Relaxed structures: FeNiB2

In FeNiB2, every Ni atom was replaced by Co or Pd. Each began in the structure of FeNiB2, and the atoms and the lattice relaxed within its symmetry.

FePdB2 (I-4m2), spin-polarized, relaxed in PBE:
{"group": "I-4m2", "cell": {"a": 3.063, "c": 15.734}, "sites": [["B", "4e", 0, 0, 0.3587], ["B", "4f", 0, 0.5, 0.0781], ["Fe", "4f", 0, 0.5, 0.5513], ["Pd", "4e", 0, 0, 0.1925]]}

FePdB2 (I-4m2), held on the lattice of FeNiB2, spin-polarized, relaxed in PBE:
{"group": "I-4m2", "cell": {"a": 2.954, "c": 14.712}, "sites": [["B", "4e", 0, 0, 0.1457], ["B", "4f", 0, 0.5, 0.579], ["Fe", "4f", 0, 0.5, 0.0517], ["Pd", "4e", 0, 0, 0.3049]]}
